Relaxed structures: V3Al

The amount of Ag in V3Al was varied, by putting it in place of one Al atom in cells of 32 and 16 atoms. In each cell the atoms and the lattice relaxed.

V3Al (Pm-3n), spin-polarized, relaxed in HSE12 (doubtful):
{"group": "Pm-3n", "cell": {"a": 4.765}, "sites": [["Al", "2a", 0, 0, 0], ["V", "6c", 0, 0.5, 0.25]]}

Ag substituting for Al in V3Al (Pm-3n), 12.5% Ag, spin-polarized, relaxed in PBEsol:
{"group": "Im-3", "cell": {"a": 9.515}, "sites": [["Ag", "2a", 0, 0, 0], ["Al", "6b", 0, 0, 0.5], ["Al", "8c", 0.25, 0.25, 0.25], ["V", "24g", 0, 0.2488, 0.3711], ["V", "24g", 0, 0.2561, 0.1243]]}

Ag substituting for Al in V3Al (Pm-3n), 12.5% Ag, spin-polarized, relaxed in r2SCAN (doubtful):
{"group": "Im-3", "cell": {"a": 9.58}, "sites": [["Ag", "2a", 0, 0, 0], ["Al", "6b", 0, 0, 0.5], ["Al", "8c", 0.25, 0.25, 0.25], ["V", "24g", 0, 0.2486, 0.3724], ["V", "24g", 0, 0.2558, 0.1242]]}

Ag substituting for Al in V3Al (Pm-3n), 25% Ag, spin-polarized, relaxed in PBEsol:
{"group": "Fm-3", "cell": {"a": 9.526}, "sites": [["Ag", "4a", 0, 0, 0], ["Al", "4b", 0, 0, 0.5], ["Al", "8c", 0.25, 0.25, 0.25], ["V", "48h", 0, 0.1271, 0.2573]]}

Ag substituting for Al in V3Al (Pm-3n), 25% Ag, spin-polarized, relaxed in r2SCAN:
{"group": "Fm-3", "cell": {"a": 9.589}, "sites": [["Ag", "4a", 0, 0, 0], ["Al", "4b", 0, 0, 0.5], ["Al", "8c", 0.25, 0.25, 0.25], ["V", "48h", 0, 0.1265, 0.2582]]}

Ag substituting for Al in V3Al (Pm-3n), 25% Ag, spin-polarized, relaxed in HSE12 (doubtful):
{"group": "Fm-3", "cell": {"a": 9.541}, "sites": [["Ag", "4a", 0, 0, 0], ["Al", "4b", 0, 0, 0.5], ["Al", "8c", 0.25, 0.25, 0.25], ["V", "48h", 0, 0.1252, 0.2589]]}

Ag substituting for Al in V3Al (Pm-3n), 25% Ag, spin-polarized, relaxed in HSE06 (doubtful):
{"group": "Fm-3", "cell": {"a": 9.557}, "sites": [["Ag", "4a", 0, 0, 0], ["Al", "4b", 0, 0, 0.5], ["Al", "8c", 0.25, 0.25, 0.25], ["V", "48h", 0, 0.125, 0.2594]]}
